Relaxed structures: Nb2WMoSe8

In Nb2WMoSe8, every Mo atom was replaced by Zr or Sn. Each began in the structure of Nb2WMoSe8, and the atoms and the lattice relaxed within its symmetry.

Nb2WMoSe8 (Imm2), relaxed in LDA (SIESTA):
{"group": "Imm2", "cell": {"a": 3.343, "b": 25.416, "c": 5.79}, "sites": [["Mo", "2b", 0, 0.5, 0.668], ["Nb", "4d", 0, 0.25, 0.3331], ["Se", "4d", 0, 0.0653, 0.3336], ["Se", "4d", 0, 0.1828, 0.6663], ["Se", "4d", 0, 0.3172, 0.6665], ["Se", "4d", 0, 0.4348, 0.3336], ["W", "2a", 0, 0, 0.6658]]}

Nb2WZrSe8 (Imm2), relaxed in LDA (SIESTA):
{"group": "Imm2", "cell": {"a": 3.423, "b": 25.302, "c": 5.971}, "sites": [["Nb", "4d", 0, 0.2499, 0.3321], ["Se", "4d", 0, 0.0691, 0.3454], ["Se", "4d", 0, 0.1838, 0.6653], ["Se", "4d", 0, 0.3162, 0.6642], ["Se", "4d", 0, 0.4354, 0.3221], ["W", "2a", 0, 0, 0.6594], ["Zr", "2b", 0, 0.5, 0.6823]]}

Nb2WSnSe8 (Imm2), relaxed in LDA (SIESTA):
{"group": "Imm2", "cell": {"a": 3.419, "b": 24.832, "c": 6.243}, "sites": [["Nb", "4d", 0, 0.2497, 0.3333], ["Se", "4d", 0, 0.0686, 0.3704], ["Se", "4d", 0, 0.1841, 0.6636], ["Se", "4d", 0, 0.3166, 0.6618], ["Se", "4d", 0, 0.4325, 0.309], ["Sn", "2b", 0, 0.5, 0.6567], ["W", "2a", 0, 0, 0.6671]]}
